Relaxed structures: In2Al2P3As

One point defect at a time was put into In2Al2P3As: Al vacancy (next to 4 P); Al vacancy (next to 1 As and 3 P). The perfect cell has 32 atoms. Its lattice was held, and the atoms relaxed.

In2Al2P3As (Cm), relaxed in r2SCAN:
{"group": "Cm", "cell": {"a": 13.501, "b": 4.052, "c": 7.017, "beta": 99.98}, "sites": [["Al", "2a", 0.2452, 0, 0.7486], ["Al", "2a", 0.251, 0.5, 0.2501], ["As", "2a", 0.4283, 0, 0.809], ["In", "2a", 0.0018, 0.5, 0.4944], ["In", "2a", 0.004, 0, 0.0076], ["P", "2a", 0.1944, 0.5, 0.5628], ["P", "2a", 0.1964, 0, 0.0674], ["P", "2a", 0.4288, 0.5, 0.31]]}

In2Al2P3As (Cm), relaxed in PBEsol:
{"group": "Cm", "cell": {"a": 13.448, "b": 4.041, "c": 6.998, "beta": 100.0}, "sites": [["Al", "2a", 0.2446, 0, 0.7484], ["Al", "2a", 0.2508, 0.5, 0.25], ["As", "2a", 0.4284, 0, 0.809], ["In", "2a", 0.002, 0.5, 0.4942], ["In", "2a", 0.0041, 0, 0.0079], ["P", "2a", 0.1944, 0.5, 0.5626], ["P", "2a", 0.1965, 0, 0.0676], ["P", "2a", 0.4291, 0.5, 0.3102]]}

A neutral Al vacancy (next to 4 P) in In2Al2P3As (Cm), 32-atom cell, relaxed in r2SCAN:
31
Lattice="5.5284 -2.0259 6.9154 6.7503 6.0776 0.0052 -1.222 8.1035 6.9102" pbc="T T T"
In 0.062 0.016 0.068
Al 3.078 2.026 1.761
P 5.416 6.08 2.167
In 6.219 4.043 3.421
In 6.129 8.199 3.37
P 1.917 2.039 3.898
P 8.725 4.009 3.877
P 1.923 6.105 3.864
Al 2.374 4.1 5.158
Al 9.11 6.04 5.158
Al 2.362 8.132 5.199
As 4.786 0.025 5.581
As 4.802 4.038 5.588
As 4.794 8.096 5.6
In 5.672 6.083 6.991
In 5.661 10.124 6.987
In 5.521 2.029 7.078
P 8.151 5.982 7.324
P 8.144 10.22 7.323
P 8.066 2.006 7.42
P 1.349 8.115 7.412
Al 8.608 4.052 8.623
Al 1.882 6.067 8.614
P 10.637 8.106 9.009
P 4.22 6.089 9.063
P 4.206 10.115 9.058
In 4.922 3.968 10.264
In 5.066 8.103 10.347
P 7.509 8.098 10.889
Al 7.888 10.081 12.122
As 10.322 10.143 12.503

A neutral Al vacancy (next to 4 P) in In2Al2P3As (Cm), 32-atom cell, relaxed in PBEsol:
31
Lattice="5.5049 -2.0206 6.8951 6.7238 6.0619 0.0036 -1.2189 8.0825 6.8915" pbc="T T T"
In 0.057 0.023 0.061
Al 3.063 2.022 1.754
P 5.392 6.059 2.162
In 6.091 8.201 3.334
In 6.204 4.025 3.412
P 1.895 6.083 3.846
P 1.896 2.042 3.884
P 8.702 3.999 3.869
Al 2.347 4.093 5.159
Al 9.056 6.033 5.154
Al 2.339 8.116 5.169
As 4.77 0.041 5.556
As 4.786 4.037 5.581
As 4.779 8.067 5.58
In 5.694 6.067 6.979
In 5.676 10.089 6.97
In 5.466 2.031 7.101
P 8.014 2.003 7.4
P 8.172 6.058 7.362
P 1.341 8.093 7.384
P 8.159 10.104 7.359
Al 8.559 4.053 8.587
Al 1.871 6.039 8.573
P 4.212 6.079 9.033
P 10.452 8.081 8.965
P 4.199 10.081 9.027
In 4.875 3.939 10.213
In 5.079 8.084 10.321
P 7.541 8.077 10.783
Al 7.838 10.041 12.085
As 10.279 10.098 12.47

A neutral Al vacancy (next to 1 As and 3 P) in In2Al2P3As (Cm), 32-atom cell, relaxed in r2SCAN:
31
Lattice="5.5284 -2.0259 6.9154 6.7503 6.0776 0.0052 -1.222 8.1035 6.9102" pbc="T T T"
Al 3.225 2.004 1.722
P 5.473 6.104 2.052
In 6.155 4.11 3.431
In 6.14 8.091 3.434
P 1.949 1.981 3.876
P 8.703 4.104 3.907
P 2.024 6.052 3.888
As 9.426 6.088 5.147
Al 2.502 4.016 5.208
Al 2.493 8.114 5.182
As 4.897 3.812 5.687
As 4.88 8.115 5.667
In 5.674 -1.54 6.849
In 5.671 1.457 6.791
In 5.578 5.993 7.008
In 5.628 10.231 7.019
P 8.128 6.07 7.344
P 8.176 1.984 7.382
P 1.438 8.122 7.369
P 8.17 10.157 7.41
Al 8.669 4.023 8.62
Al 8.685 8.109 8.645
Al 1.958 6.122 8.654
P 4.284 1.986 8.948
P 4.274 6.157 9.178
P 4.297 10.087 9.159
In 5.007 4.011 10.302
In 4.92 8.136 10.708
P 7.554 8.129 10.828
Al 8.069 10.151 12.138
As 10.472 10.352 12.562

A neutral Al vacancy (next to 1 As and 3 P) in In2Al2P3As (Cm), 32-atom cell, relaxed in PBEsol:
31
Lattice="5.5049 -2.0206 6.8951 6.7238 6.0619 0.0036 -1.2189 8.0825 6.8915" pbc="T T T"
Al 3.204 1.999 1.726
P 5.461 6.087 2.028
In 6.135 4.107 3.422
In 6.121 8.066 3.418
P 1.942 1.974 3.875
P 8.672 4.095 3.906
P 2.012 6.039 3.87
Al 2.482 4.009 5.188
As 9.413 6.073 5.154
Al 2.469 8.092 5.165
As 4.859 8.097 5.649
As 4.879 3.813 5.677
In 5.639 1.453 6.741
In 5.643 -1.541 6.802
In 5.558 5.988 6.998
In 5.604 10.2 7.013
P 8.104 6.057 7.311
P 1.42 8.103 7.35
P 8.129 1.974 7.357
P 8.137 10.132 7.39
Al 8.629 4.014 8.588
Al 1.943 6.108 8.638
Al 8.65 8.086 8.615
P 4.279 1.974 8.904
P 4.259 6.153 9.167
P 4.281 10.055 9.152
In 4.985 3.995 10.26
In 4.897 8.116 10.706
P 7.517 8.106 10.793
Al 8.026 10.122 12.099
As 10.432 10.311 12.521
